Relaxed structures: RhO2

One point defect at a time was put into RhO2: Rh vacancy; O interstitial; B interstitial. The perfect cell has 24 atoms. Its lattice was held, and the atoms relaxed.

A neutral O interstitial in RhO2 (P42/mnm), 24-atom cell, relaxed in PBEsol (VASP):
25
Lattice="-4.4646 4.4646 0 -4.4646 -4.4646 0 4.4646 0 6.159" pbc="T T T"
O -1.399 -1.397 0.037
Rh -0.056 0.006 0.004
O -3.209 -3.081 0.073
Rh -2.313 2.242 1.433
O -0.925 0.86 1.542
O -5.199 0.987 1.505
O -3.723 3.563 1.488
Rh -2.248 -2.258 1.569
O -3.578 -0.85 1.565
O -1.693 3.557 2.656
O -3.123 -3.123 3.079
O -1.384 -1.384 3.079
Rh -0.027 -0.027 3.079
Rh -4.342 0.122 3.079
O -3.03 1.434 3.079
O -0.908 2.771 3.502
O -0.85 -3.578 4.594
Rh -2.258 -2.248 4.59
O 0.86 -0.925 4.617
O -3.478 -0.734 4.654
O -0.901 0.742 4.671
Rh -2.223 2.152 4.726
O -1.397 -1.399 6.122
O 1.383 1.255 6.086
Rh 0.006 -0.056 6.155
